Relaxed structures: Li5CuO4

The outermost plane of Li on both faces of a (100) film of Li5CuO4 was replaced by Na or K. The film has 30 atoms in its cell. They relaxed, at the in-plane lattice that an earlier step gave it.

A (100) film of Li5CuO4, about 10 Å thick (on the ordered crystal's own axes), relaxed in PBEsol:
30
Lattice="4.8546 0 0 -0.0117 5.502 0 0 0 21.6254" pbc="T T F"
Li 2.99 1.321 6.598
Li 0.243 4.131 6.559
O 3.662 5.171 6.941
O 4.26 2.577 7.015
Cu 2.824 3.623 7.514
Li 0.382 0.879 7.565
O 1.381 4.665 8.015
O 2.016 2.047 8.152
Li 0.481 3.081 8.538
Li 2.82 0.319 8.556
Li 3.126 2.224 9.8
Li 0.621 4.979 9.791
O 3.955 0.506 10.14
O 4.569 3.395 10.308
Li 0.717 1.704 10.813
Cu 3.139 4.455 10.813
O 1.72 0.013 11.317
O 2.334 2.903 11.485
Li 3.163 1.185 11.825
Li 0.801 3.932 11.835
Li 0.953 0.327 13.088
Li 3.469 3.089 13.069
O 4.273 1.362 13.473
O 0.042 4.245 13.61
Li 1.052 2.529 14.06
Cu 3.454 5.287 14.111
O 2.029 0.832 14.611
O 2.615 3.74 14.685
Li 3.299 2.087 15.027
Li 1.179 4.779 15.067

A (100) film of Li5CuO4, about 10 Å thick (on the ordered crystal's own axes), relaxed in r2SCAN:
30
Lattice="4.8546 0 0 -0.0117 5.502 0 0 0 21.6254" pbc="T T F"
Li 3.011 1.342 6.603
Li 0.252 4.156 6.572
O 3.669 5.189 6.949
O 4.272 2.601 7.019
Cu 2.835 3.64 7.523
Li 0.394 0.894 7.574
O 1.394 4.676 8.036
O 2.031 2.064 8.162
Li 0.498 3.092 8.541
Li 2.819 0.34 8.553
Li 3.138 2.223 9.808
Li 0.617 4.985 9.797
O 3.952 0.506 10.139
O 4.568 3.401 10.299
Li 0.717 1.704 10.813
Cu 3.139 4.455 10.813
O 1.721 0.008 11.327
O 2.337 2.903 11.487
Li 3.151 1.186 11.817
Li 0.806 3.926 11.828
Li 0.936 0.316 13.084
Li 3.47 3.068 13.072
O 4.258 1.345 13.463
O 0.029 4.234 13.589
Li 1.04 2.514 14.051
Cu 3.442 5.27 14.102
O 2.017 0.808 14.606
O 2.608 3.721 14.677
Li 3.278 2.066 15.023
Li 1.171 4.754 15.053

A (100) film of Li5CuO4, about 10 Å thick (on the ordered crystal's own axes), with Na for the outermost Li, relaxed in PBEsol:
30
Lattice="4.8546 0 0 -0.0117 5.502 0 0 0 21.5061" pbc="T T F"
Na 0.264 3.988 6.039
Na 2.257 1.22 6.269
O 3.403 5.015 6.773
O 4.011 2.399 7.034
Cu 2.641 3.546 7.541
Li 4.716 0.652 7.786
O 1.223 4.666 7.985
O 1.815 2.088 8.368
Li 2.571 0.354 8.506
Li 0.27 3.088 8.457
Li 3.077 2.212 9.792
Li 0.613 4.934 9.762
O 3.926 0.462 9.921
O 4.543 3.369 10.294
Li 0.717 1.704 10.753
Cu 3.139 4.455 10.753
O 1.746 0.04 11.212
O 2.363 2.947 11.585
Li 3.212 1.196 11.714
Li 0.81 3.976 11.744
Li 1.164 0.32 13.049
Li 3.718 3.054 13
O 4.474 1.321 13.139
O 0.199 4.244 13.521
Li 1.573 2.756 13.72
Cu 3.636 5.365 13.966
O 2.278 1.009 14.472
O 2.874 3.895 14.733
Na 4.032 2.189 15.238
Na 1.159 4.922 15.467

A (100) film of Li5CuO4, about 10 Å thick (on the ordered crystal's own axes), with Na for the outermost Li, relaxed in r2SCAN:
30
Lattice="4.8546 0 0 -0.0117 5.502 0 0 0 21.5061" pbc="T T F"
Na 0.287 4.015 6.052
Na 2.271 1.242 6.284
O 3.41 5.028 6.762
O 4.034 2.42 7.032
Cu 2.661 3.561 7.544
Li 4.717 0.658 7.786
O 1.239 4.677 7.999
O 1.841 2.107 8.378
Li 2.572 0.373 8.507
Li 0.295 3.093 8.461
Li 3.094 2.212 9.8
Li 0.608 4.941 9.766
O 3.923 0.46 9.918
O 4.544 3.375 10.288
Li 0.717 1.704 10.753
Cu 3.139 4.455 10.753
O 1.745 0.033 11.218
O 2.366 2.948 11.588
Li 3.195 1.196 11.707
Li 0.814 3.97 11.741
Li 1.139 0.315 13.045
Li 3.717 3.036 13
O 4.448 1.301 13.128
O 0.184 4.234 13.507
Li 1.572 2.75 13.72
Cu 3.617 5.349 13.962
O 2.255 0.988 14.474
O 2.868 3.883 14.744
Na 4.018 2.166 15.222
Na 1.136 4.896 15.454

A (100) film of Li5CuO4, about 10 Å thick (on the ordered crystal's own axes), with K for the outermost Li, relaxed in PBEsol:
30
Lattice="4.8546 0 0 -0.0117 5.502 0 0 0 21.5061" pbc="T T F"
K 0.265 3.948 5.648
K 1.912 1.2 6.033
O 3.37 5.001 6.787
O 3.956 2.368 7.05
Cu 2.614 3.543 7.582
Li 4.615 0.586 7.861
O 1.184 4.674 7.97
O 1.787 2.119 8.444
Li 0.232 3.101 8.434
Li 2.508 0.39 8.495
Li 3.083 2.212 9.808
Li 0.613 4.923 9.766
O 3.913 0.448 9.886
O 4.541 3.367 10.299
Li 0.717 1.704 10.753
Cu 3.139 4.455 10.753
O 1.748 0.041 11.207
O 2.376 2.96 11.62
Li 3.206 1.196 11.698
Li 0.81 3.987 11.741
Li 3.781 3.018 13.012
Li 1.202 0.307 13.073
O 4.502 1.289 13.062
O 0.239 4.236 13.536
Li 1.674 2.822 13.645
Cu 3.663 5.367 13.924
O 2.333 1.04 14.456
O 2.907 3.909 14.72
K 4.377 2.208 15.474
K 1.158 4.963 15.858

A (100) film of Li5CuO4, about 10 Å thick (on the ordered crystal's own axes), with K for the outermost Li, relaxed in r2SCAN:
30
Lattice="4.8546 0 0 -0.0117 5.502 0 0 0 21.5061" pbc="T T F"
K 0.309 3.978 5.625
K 1.859 1.234 6.049
O 3.357 5.01 6.734
O 3.979 2.39 7.043
Cu 2.633 3.565 7.579
Li 4.58 0.564 7.848
O 1.193 4.69 7.981
Li 0.256 3.105 8.437
Li 2.491 0.418 8.501
O 1.82 2.155 8.469
Li 3.111 2.214 9.816
Li 0.605 4.93 9.767
O 3.903 0.442 9.869
O 4.545 3.374 10.298
Li 0.717 1.704 10.753
Cu 3.139 4.455 10.753
O 1.744 0.034 11.208
O 2.386 2.966 11.637
Li 3.178 1.195 11.69
Li 0.818 3.98 11.739
O 4.469 1.253 13.037
Li 3.798 2.99 13.005
Li 1.179 0.303 13.069
O 0.23 4.22 13.525
Li 1.709 2.844 13.658
Cu 3.645 5.346 13.928
O 2.31 1.018 14.463
O 2.921 3.9 14.772
K 4.43 2.175 15.457
K 1.114 4.932 15.881
